Relaxed structures: In3Ga2AlSb6

In In3Ga2AlSb6, one Sb atom in 12 (site 5 of 6) was replaced by S, Ge or Sn. All runs used one cell of 24 atoms, in which the atoms and the lattice relaxed.

In3Ga2AlSb6 (Pmm2), relaxed in SG4 (VASP):
{"group": "Pmm2", "cell": {"a": 4.466, "b": 4.47, "c": 18.934}, "sites": [["Al", "1c", 0.5, 0, 0.0037], ["Ga", "1b", 0, 0.5, 0.4928], ["Ga", "1c", 0.5, 0, 0.3371], ["In", "1b", 0, 0.5, 0.1709], ["In", "1b", 0, 0.5, 0.8364], ["In", "1c", 0.5, 0, 0.6593], ["Sb", "1a", 0, 0, 0.2597], ["Sb", "1a", 0, 0, 0.5701], ["Sb", "1a", 0, 0, 0.9256], ["Sb", "1d", 0.5, 0.5, 0.0817], ["Sb", "1d", 0.5, 0.5, 0.4149], ["Sb", "1d", 0.5, 0.5, 0.7478]]}

In3Ga2AlSb6 (Pmm2), relaxed in HSE06 (our DFT code):
{"group": "Pmm2", "cell": {"a": 4.483, "b": 4.483, "c": 19.091}, "sites": [["Al", "1a", 0, 0, 0.0034], ["Ga", "1a", 0, 0, 0.3368], ["Ga", "1d", 0.5, 0.5, 0.4932], ["In", "1a", 0, 0, 0.6598], ["In", "1d", 0.5, 0.5, 0.1703], ["In", "1d", 0.5, 0.5, 0.8365], ["Sb", "1b", 0, 0.5, 0.0813], ["Sb", "1b", 0, 0.5, 0.415], ["Sb", "1b", 0, 0.5, 0.7482], ["Sb", "1c", 0.5, 0, 0.2591], ["Sb", "1c", 0.5, 0, 0.5709], ["Sb", "1c", 0.5, 0, 0.9255]]}

S substituting for Sb (site 5 of 6) in In3Ga2AlSb6 (Pmm2), 1 in 12, relaxed in r2SCAN (our DFT code):
24
Lattice="-4.4807 4.4766 0 -4.4807 -4.4766 0 4.4807 0 18.8802" pbc="T T T"
Sb -4.481 -2.238 1.42
Sb -4.481 2.238 1.42
In -2.24 -2.288 3.141
In -2.24 2.288 3.141
Sb -2.24 0 4.802
Sb -6.721 0 4.886
Ga -4.455 0 6.33
Ga -0.025 0 6.33
Sb -4.481 -2.238 7.825
Sb -4.481 2.238 7.825
Ga -2.24 -2.255 9.316
Ga -2.24 2.255 9.316
Sb -2.24 0 10.785
Sb 2.24 0 10.832
In -4.453 0 12.51
In -0.028 0 12.51
Sb 0 -2.238 14.226
Sb 0 2.238 14.226
In -2.24 -2.272 15.908
In -2.24 2.272 15.908
Sb -2.24 0 17.564
S 2.24 0 17.556
Al 0.156 0 18.832
Al 4.324 0 18.832

S substituting for Sb (site 5 of 6) in In3Ga2AlSb6 (Pmm2), 1 in 12, relaxed in PBEsol (our DFT code):
24
Lattice="-4.4736 4.4567 0 -4.4736 -4.4567 0 4.4736 0 18.7023" pbc="T T T"
Sb -4.474 -2.228 1.401
Sb -4.474 2.228 1.401
In -2.237 -2.29 3.102
In -2.237 2.29 3.102
Sb -2.237 0 4.739
Sb -6.71 0 4.851
Ga -4.438 0 6.267
Ga -0.035 0 6.267
Sb -4.474 -2.228 7.754
Sb -4.474 2.228 7.754
Ga -2.237 -2.252 9.231
Ga -2.237 2.252 9.231
Sb -2.237 0 10.683
Sb 2.237 0 10.749
In -4.438 0 12.399
In -0.035 0 12.399
Sb 0 -2.228 14.101
Sb 0 2.228 14.101
In -2.237 -2.256 15.768
In -2.237 2.256 15.768
Sb -2.237 0 17.427
S 2.237 0 17.359
Al 0.17 0 18.638
Al 4.304 0 18.638

S substituting for Sb (site 5 of 6) in In3Ga2AlSb6 (Pmm2), 1 in 12, relaxed in SG4 (VASP):
24
Lattice="-4.4735 4.4506 0 -4.4735 -4.4506 0 4.4735 0 18.6342" pbc="T T T"
Sb -4.474 -2.225 1.387
Sb -4.474 2.225 1.387
In -2.237 -2.299 3.084
In -2.237 2.299 3.084
Sb -2.237 0 4.708
Sb -6.71 0 4.847
Ga -4.429 0 6.242
Ga -0.045 0 6.242
Sb -4.474 -2.225 7.725
Sb -4.474 2.225 7.725
Ga -2.237 -2.254 9.196
Ga -2.237 2.254 9.196
Sb -2.237 0 10.637
Sb 2.237 0 10.715
In -4.435 0 12.357
In -0.039 0 12.357
Sb 0 -2.225 14.059
Sb 0 2.225 14.059
In -2.237 -2.245 15.722
In -2.237 2.245 15.722
S 2.237 0 17.288
Sb -2.237 0 17.391
Al 0.185 0 18.558
Al 4.288 0 18.558

S substituting for Sb (site 5 of 6) in In3Ga2AlSb6 (Pmm2), 1 in 12, relaxed in HSE06 (our DFT code):
24
Lattice="-4.481 4.465 0 -4.481 -4.465 0 4.481 0 18.9049" pbc="T T T"
Sb -4.481 -2.233 1.425
Sb -4.481 2.233 1.425
In -2.24 -2.289 3.142
In -2.24 2.289 3.142
Sb -2.24 0 4.797
Sb -6.721 0 4.894
Ga -4.452 0 6.334
Ga -0.029 0 6.334
Sb -4.481 -2.233 7.838
Sb -4.481 2.233 7.838
Ga -2.24 -2.251 9.33
Ga -2.24 2.251 9.33
Sb -2.24 0 10.806
Sb 2.24 0 10.856
In -4.452 0 12.526
In -0.029 0 12.526
Sb 0 -2.233 14.247
Sb 0 2.233 14.247
In -2.24 -2.254 15.924
In -2.24 2.254 15.924
Sb -2.24 0 17.596
S 2.24 0 17.568
Al 0.162 0 18.856
Al 4.319 0 18.856

Ge substituting for Sb (site 5 of 6) in In3Ga2AlSb6 (Pmm2), 1 in 12, relaxed in r2SCAN (our DFT code):
24
Lattice="-4.4551 4.4214 0 -4.4551 -4.4214 0 4.4551 0 19.1569" pbc="T T T"
Sb -4.455 -2.211 1.513
Sb -4.455 2.211 1.513
In -2.228 -2.224 3.215
In -2.228 2.224 3.215
Sb -2.228 0 4.938
Sb -6.683 0 4.962
Ga -4.446 0 6.434
Ga -0.009 0 6.434
Sb -4.455 -2.211 7.946
Sb -4.455 2.211 7.946
Ga -2.228 -2.226 9.445
Ga -2.228 2.226 9.445
Sb -2.228 0 10.922
Sb 2.228 0 10.968
In -4.427 0 12.667
In -0.028 0 12.667
Sb 0 -2.211 14.394
Sb 0 2.211 14.394
In -2.228 -2.375 16.118
In -2.228 2.375 16.118
Sb -2.228 0 17.721
Ge 2.228 0 17.817
Al 0.091 0 19.123
Al 4.364 0 19.123

Ge substituting for Sb (site 5 of 6) in In3Ga2AlSb6 (Pmm2), 1 in 12, relaxed in PBEsol (our DFT code):
24
Lattice="-4.4401 4.4012 0 -4.4401 -4.4012 0 4.4401 0 19.0481" pbc="T T T"
Sb -4.44 -2.201 1.506
Sb -4.44 2.201 1.506
In -2.22 -2.213 3.196
In -2.22 2.213 3.196
Sb -6.66 0 4.934
Sb -2.22 0 4.908
Ga -4.431 0 6.396
Ga -0.009 0 6.396
Sb -4.44 -2.201 7.902
Sb -4.44 2.201 7.902
Ga -2.22 -2.218 9.393
Ga -2.22 2.218 9.393
Sb -2.22 0 10.862
Sb 2.22 0 10.914
In -4.41 0 12.596
In -0.03 0 12.596
Sb 0 -2.201 14.316
Sb 0 2.201 14.316
In -2.22 -2.365 16.025
In -2.22 2.365 16.025
Sb -2.22 0 17.612
Ge 2.22 0 17.715
Al 0.086 0 19.011
Al 4.354 0 19.011

Ge substituting for Sb (site 5 of 6) in In3Ga2AlSb6 (Pmm2), 1 in 12, relaxed in SG4 (VASP):
24
Lattice="-4.4346 4.3915 0 -4.4346 -4.3915 0 4.4346 0 19.03" pbc="T T T"
Sb -4.435 -2.196 1.502
Sb -4.435 2.196 1.502
In -2.217 -2.21 3.191
In -2.217 2.21 3.191
Sb -6.652 0 4.933
Sb -2.217 0 4.905
Ga -4.424 0 6.39
Ga -0.011 0 6.39
Sb -4.435 -2.196 7.895
Sb -4.435 2.196 7.895
Ga -2.217 -2.216 9.381
Ga -2.217 2.216 9.381
Sb -2.217 0 10.845
Sb 2.217 0 10.904
In -4.401 0 12.583
In -0.033 0 12.583
Sb 0 -2.196 14.305
Sb 0 2.196 14.305
In -2.217 -2.367 16.012
In -2.217 2.367 16.012
Sb -2.217 0 17.593
Ge 2.217 0 17.709
Al 0.085 0 18.99
Al 4.35 0 18.99

Ge substituting for Sb (site 5 of 6) in In3Ga2AlSb6 (Pmm2), 1 in 12, relaxed in HSE06 (our DFT code):
24
Lattice="-4.4449 4.4449 0 -4.4449 -4.4449 0 4.4449 0 19.093" pbc="T T T"
Sb -4.445 -2.222 1.491
Sb -4.445 2.222 1.491
In -2.222 -2.235 3.195
In -2.222 2.235 3.195
Sb -6.667 0 4.924
Sb -2.222 0 4.903
Ga -4.437 0 6.407
Ga -0.008 0 6.407
Sb -4.445 -2.222 7.914
Sb -4.445 2.222 7.914
Ga -2.222 -2.234 9.423
Ga -2.222 2.234 9.423
Sb -2.222 0 10.9
Sb 2.222 0 10.937
In -4.422 0 12.65
In -0.023 0 12.65
Sb 0 -2.222 14.351
Sb 0 2.222 14.351
In -2.222 -2.372 16.092
In -2.222 2.372 16.092
Sb -2.222 0 17.657
Ge 2.222 0 17.732
Al 0.091 0 19.056
Al 4.354 0 19.056

Sn substituting for Sb (site 5 of 6) in In3Ga2AlSb6 (Pmm2), 1 in 12, relaxed in r2SCAN (our DFT code):
24
Lattice="-4.4876 4.4403 0 -4.4876 -4.4403 0 4.4876 0 19.2963" pbc="T T T"
Al -4.5 0 0.073
Al 0.013 0 0.073
Sb -4.488 -2.22 1.604
Sb -4.488 2.22 1.604
In -2.244 -2.202 3.304
In -2.244 2.202 3.304
Sb -6.731 0 5.011
Sb -2.244 0 5.043
Ga -4.496 0 6.502
Ga 0.009 0 6.502
Sb -4.488 -2.22 8.007
Sb -4.488 2.22 8.007
Ga -2.244 -2.219 9.495
Ga -2.244 2.219 9.495
Sb -2.244 0 10.993
Sb 2.244 0 10.987
In -4.488 0 12.696
In 0 0 12.696
Sb 0 -2.22 14.415
Sb 0 2.22 14.415
In -2.244 -2.293 16.12
In -2.244 2.293 16.12
Sb -2.244 0 17.849
Sn 2.244 0 17.946

Sn substituting for Sb (site 5 of 6) in In3Ga2AlSb6 (Pmm2), 1 in 12, relaxed in PBEsol (our DFT code):
24
Lattice="-4.4709 4.4188 0 -4.4709 -4.4188 0 4.4709 0 19.1883" pbc="T T T"
Al -8.924 0 0.069
Al -4.489 0 0.069
Sb -4.471 -2.209 1.597
Sb -4.471 2.209 1.597
In -2.235 -2.188 3.284
In -2.235 2.188 3.284
Sb -6.706 0 4.978
Sb -2.235 0 5.017
Ga -4.482 0 6.464
Ga 0.011 0 6.464
Sb -4.471 -2.209 7.963
Sb -4.471 2.209 7.963
Ga -2.235 -2.207 9.442
Ga -2.235 2.207 9.442
Sb -2.235 0 10.936
Sb 2.235 0 10.929
In -4.471 0 12.625
In 0 0 12.625
Sb 0 -2.209 14.338
Sb 0 2.209 14.338
In -2.235 -2.286 16.029
In -2.235 2.286 16.029
Sb -2.235 0 17.739
Sn 2.235 0 17.849

Sn substituting for Sb (site 5 of 6) in In3Ga2AlSb6 (Pmm2), 1 in 12, relaxed in SG4 (VASP):
24
Lattice="-4.4643 4.4098 0 -4.4643 -4.4098 0 4.4643 0 19.1762" pbc="T T T"
Al -8.906 0 0.069
Al -4.487 0 0.069
Sb -4.464 -2.205 1.597
Sb -4.464 2.205 1.597
In -2.232 -2.18 3.285
In -2.232 2.18 3.285
Sb -6.696 0 4.976
Sb -2.232 0 5.023
Ga -4.478 0 6.462
Ga 0.014 0 6.462
Sb -4.464 -2.205 7.958
Sb -4.464 2.205 7.958
Ga -2.232 -2.202 9.433
Ga -2.232 2.202 9.433
Sb -2.232 0 10.923
Sb 2.232 0 10.918
In -4.464 0 12.614
In 0 0 12.614
Sb 0 -2.205 14.327
Sb 0 2.205 14.327
In -2.232 -2.288 16.018
In -2.232 2.288 16.018
Sb -2.232 0 17.722
Sn 2.232 0 17.85
